Crystal record: Pd2In (R3m)

Pd2In was derived from Ag2In (R3m; itself made from Ag by substitution) by replacing Ag by Pd.

r2SCAN: meta-GGA DFT, gave the structure
HSE06: hybrid DFT, relaxed for itself

Computing times, on virtual CPUs of a shared AMD EPYC server
Method | k-points | One run
r2SCAN | 13×13×13 | 60 s on 1 CPU
r2SCAN+D3(BJ)-ATM | 13×13×13 | 34 s on 1 CPU
HSE06 | 11×11×11 | 43 s on 6 CPUs
One run is the wall time to compute the 3-atom cell from scratch, at fixed geometry with those k-points, plus any analysis of its bands, orbitals and charges, which differs between methods.

The plasma energy is the unscreened one, from the bands' slopes on the Fermi surface, which was sampled on a fine grid of its own, and not on the k-mesh. It is not the plasmon's energy, which is shifted by transitions between bands. Among metals that have been measured, Drude fits to optical data mostly come within 10% of such values for simple and noble metals. They are up to about 40% lower for transition metals and their compounds, and lower still for strongly correlated ones. The mean over directions is a root mean square. The resistivity is only the part that phonons cause in a perfect, ordered crystal, by the Boltzmann equation with harmonic phonons and no thermal expansion. In tests, half of 74 compounds measured 1.1 to 2 times r2SCAN's value, or 1.2 to 2.1 times PBEsol's, in part from their defects. A quarter measured more, carbides often several times as much, and a few about a third less than was computed. The mean over directions is the inverse of the mean conductivity, and is near a polycrystal's value. HSE06 tends to make a metal's bands too wide and its moments too large, so a GGA is often nearer to measurement.

Formation energy (eV/atom): r2SCAN gives −0.286, HSE06 gives −0.408
Volume per atom (Å³): r2SCAN gives 17.16, HSE06 gives 17.32
Resistivity from phonons at 300 K (mean over directions), in μΩ cm: r2SCAN gives 9.73
Drude plasma energy (mean over directions), in eV: r2SCAN gives 6.13

It has no band gap in r2SCAN. It has none in HSE06 either.

At 0 K, r2SCAN finds no imaginary vibration in a supercell of 375 atoms.

The crystal is trigonal (R3m). Its primitive cell in JSON:
{"lattice_angstrom": [[-3.0702, 0.0, 0.0], [1.5351, -2.6589, 0.0], [1.5351, 0.8863, 6.306]], "species": ["Pd", "Pd", "In"], "fractional": [[0.9957, 0.9978, 0.9935], [0.5597, 0.7798, 0.3395], [0.4446, 0.2223, 0.667]]}